Relaxed structures: W2SeTe3

In a sheet of W2SeTe3, every W atom was replaced by Nb, Mo or Sn. Each began in the structure of W2SeTe3, and the atoms and the in-plane lattice relaxed within its symmetry.

A sheet of W2SeTe3, relaxed in PBEsol (VASP):
6
Lattice="5.9489 0 0 0 3.4393 0 0 0 16.7179" pbc="T T F"
Te 1.002 1.72 6.514
Te 3.964 0 6.575
W 1.95 0 8.387
W 4.998 1.72 8.389
Se 0.999 1.72 9.997
Te 3.964 0 10.215

A sheet of Nb2SeTe3, relaxed in PBEsol (VASP):
6
Lattice="6.2216 0 0 0 3.5478 0 0 0 16.7471" pbc="T T F"
Te 1.031 1.774 6.457
Te 4.139 0 6.601
Nb 1.984 0 8.414
Nb 5.294 1.774 8.413
Se 1.069 1.774 10.018
Te 4.135 0 10.226

A sheet of Sn2SeTe3, relaxed in PBEsol (VASP):
6
Lattice="6.8271 0 0 0 4.0928 0 0 0 16.761" pbc="T T F"
Te 0.847 2.046 5.631
Te 5.97 0 6.649
Sn 1.969 0 8.418
Sn 5.404 2.046 8.938
Se 0.97 2.046 10.008
Te 4.208 0 10.526

A sheet of Sn2SeTe3, held on the lattice of W2SeTe3, relaxed in PBEsol (VASP):
6
Lattice="5.949 0 0 0 3.4391 0 0 0 16.7179" pbc="T T F"
Te 4.197 0 5.477
Te 1.144 1.72 6.099
Sn 4.72 1.72 7.895
Sn 2.159 0 9.031
Se 0.522 1.72 10.372
Te 4.135 0 11.204
